Computed properties of Ba2ZnAsBi (Ima2)

The starting structure is that of Ba2ZnBi2 (Ibam), with half of the Bi replaced by As in one ordered arrangement.

The geometry is from PBE (VASP, 520 eV cutoff) under symmetry constraints. Single-point runs followed with the hybrid HSE06@PBE (GPAW). Values from the machine-learned potential MACE-MPA-0 follow a separate relaxation.

Computing times, on virtual CPUs of a shared server
Method | k-points | One run
PBE (VASP) | 5×5×5 | not given
HSE06@PBE (GPAW) | 3×3×3 | 5.9 min on 4 CPUs
MACE-MPA-0 | n/a | under 1 s on 1 CPU
One run is the wall time to compute the 10-atom cell from scratch, at fixed geometry with those k-points, plus any analysis of its bands, orbitals and charges, which differs between methods.

The HSE06@PBE k-mesh misses a band edge, which was reached by a step of 0.16 eV along the PBE bands. Spin-orbit coupling is left out of the properties listed below, though the crystal holds Bi.

The crystal is orthorhombic (Ima2). Its primitive cell in POSCAR format:
Ba2ZnAsBi
1.0
3.4648 3.5821 -7.0236
-3.4648 -3.5821 -7.0236
-3.4648 3.5821 7.0236
Zn As Ba Bi
2 2 4 2
Direct
0.7382 0.2382 0.5
0.7382 0.7382 0
0.838 0.3915 0.9465
0.4451 0.8915 0.0535
0.9257 0.8669 0.5588
0.6036 0.1403 0.9633
0.1771 0.6403 0.0367
0.3081 0.3669 0.4412
0.6481 0.613 0.5351
0.0778 0.113 0.4649

Property | Method and value
Band gap (eV) | PBE gives 0.42, HSE06@PBE gives 0.87
Formation energy (eV/atom) | PBE gives −0.844, MACE-MPA-0 gives −0.814
Volume per atom (Å³) | PBE gives 34.87, MACE-MPA-0 gives 34.97
Bulk modulus (GPa) | MACE-MPA-0 gives 32
Harmonic-mean electron mass (m_e) | PBE gives 0.520

In GPAW, PBE gives a harmonic-mean electron mass of 0.472 m_e.

At 0 K, MACE-MPA-0 finds no imaginary vibration in a supercell of 80 atoms.